Crystal record: NbWMo2C2Si2 (P3m1)

This crystal was derived from WMoCSi (P3m1; itself made from MoC by substitution) by making a 1 + 1 superlattice of W and Nb (0001) planes.

Method
r2SCAN: meta-GGA DFT (VASP), gave the structure
PBEsol: plane-wave DFT (GPAW), relaxed for itself
PET-OMat-S: machine-learned potential, relaxed for itself
LDA: plane-wave DFT (Quantum ESPRESSO), at the r2SCAN geometry

Computing times, on virtual CPUs of a shared Intel Xeon server
Method | k-points | One run
r2SCAN (VASP) | 13×13×3 | not given
r2SCAN (GPAW) | 13×13×3 | 71 s on 8 CPUs
PBEsol (GPAW) | 13×13×3 | 74 s on 4 CPUs
LDA (Quantum ESPRESSO) | 13×13×3 | not given
r2SCAN+rVV10 (VASP) | 13×13×3 | not given
PET-OMat-S | n/a | under 1 s on 1 CPU
One run is the wall time to compute the 8-atom cell from scratch, at fixed geometry with those k-points, plus any analysis of its bands, orbitals and charges, which differs between methods.

The formation energy's elemental references include diamond-cubic C. The density of states is a broadened average over interpolated bands, and can be 20% or more from the value at the Fermi level itself.

Structure
The crystal is trigonal (P3m1). Its primitive cell in fractional coordinates:
a, b, c = 2.996, 2.996, 13.252 Å; α, β, γ = 90°, 90°, 120°
C 0.3333 0.6667 0.116
C 0.3333 0.6667 0.6288
Si 0.3333 0.6667 0.383
Si 0.3333 0.6667 0.8746
Mo 0 0 0.0136
Mo 0 0 0.5234
Nb 0 0 0.2263
W 0 0 0.7344

Stability
At 0 K, PET-OMat-S finds no imaginary vibration in a supercell of 32 atoms.

Properties
Property | r2SCAN | PBEsol | PET-OMat-S | LDA
Formation energy (eV/atom) | −0.123 | −0.187 | −0.154 | n/a
Volume per atom (Å³) | 12.88 | 12.64 | 12.94 | n/a
Bulk modulus (GPa) | n/a | n/a | 237 | n/a
Density of states within 0.4 eV of E_F (states/eV per atom) | 0.50 | 0.54 | n/a | 0.54

It has no band gap in r2SCAN.